Relaxed structures: RbSbF6

One point defect at a time was put into RbSbF6: F vacancy; Rb interstitial. The perfect cell has 24 atoms. Its lattice was held, and the atoms relaxed.

RbSbF6 (R-3), relaxed in PBEsol (VASP):
{"group": "R-3", "cell": {"a": 7.684, "c": 7.74}, "sites": [["F", "18f", 0.0658, 0.8408, 0.146], ["Rb", "3b", 0, 0, 0.5], ["Sb", "3a", 0, 0, 0]]}

RbSbF6 (R-3), relaxed in LDA (SIESTA):
{"group": "R-3", "cell": {"a": 7.34, "c": 7.301}, "sites": [["F", "18f", 0.0496, 0.8189, 0.1578], ["Rb", "3b", 0, 0, 0.5], ["Sb", "3a", 0, 0, 0]]}

A neutral F vacancy in RbSbF6 (R-3), 24-atom cell, spin-polarized, relaxed in PBEsol (VASP) (doubtful):
23
Lattice="-7.6838 0 0 3.8419 -6.6544 0 0 0 7.7397" pbc="T T T"
F -4.158 -5.216 1.138
F -1.043 -1.118 1.076
F -6.144 -0.473 1.126
Rb -3.736 -2.255 1.198
F -1.432 -3.999 1.406
F 0.414 -5.923 1.541
F 1.171 -3.377 1.591
Sb -0.036 -4.428 2.634
F -1.227 -5.483 3.689
F -0.418 -2.899 3.714
Rb 3.6 -6.543 3.846
F 1.355 -4.838 3.881
F -3.671 -3.688 3.879
F -2.879 -1.091 3.892
Sb -3.926 -2.196 5.154
F -2.331 -2.678 6.089
F -4.91 -3.348 6.423
F -4.103 -0.698 6.43
Rb 0.04 -4.459 6.524
F 2.446 -6.251 6.588
F -2.656 -5.588 6.62
F 0.464 -1.499 6.56
Sb -7.604 -0.028 7.719

A neutral F vacancy in RbSbF6 (R-3), 24-atom cell, spin-polarized, relaxed in LDA (SIESTA):
23
Lattice="-7.34 0 0 3.67 -6.3566 0 0 0 7.3011" pbc="T T T"
F -4.133 -4.929 1.139
F -0.983 -1.197 1.098
F -5.809 -0.341 1.149
Rb -3.6 -2.145 1.157
F 0.517 -5.706 1.335
F -1.5 -3.948 1.265
F 1.053 -3.086 1.371
Sb -0.028 -4.251 2.464
Rb 3.539 -6.305 3.618
F -1.086 -5.404 3.592
F -3.267 -3.589 3.602
F -0.502 -2.758 3.589
F -2.728 -0.918 3.62
F 1.464 -4.487 3.668
Sb -3.746 -2.111 4.867
F -2.155 -2.443 5.924
F 2.186 -6.074 6.131
F -2.615 -5.209 6.126
Rb 0.006 -4.242 6.129
F -4.693 -3.342 6.127
F 0.538 -1.466 6.088
F -4.12 -0.612 6.135
Sb -7.301 -0.018 7.268
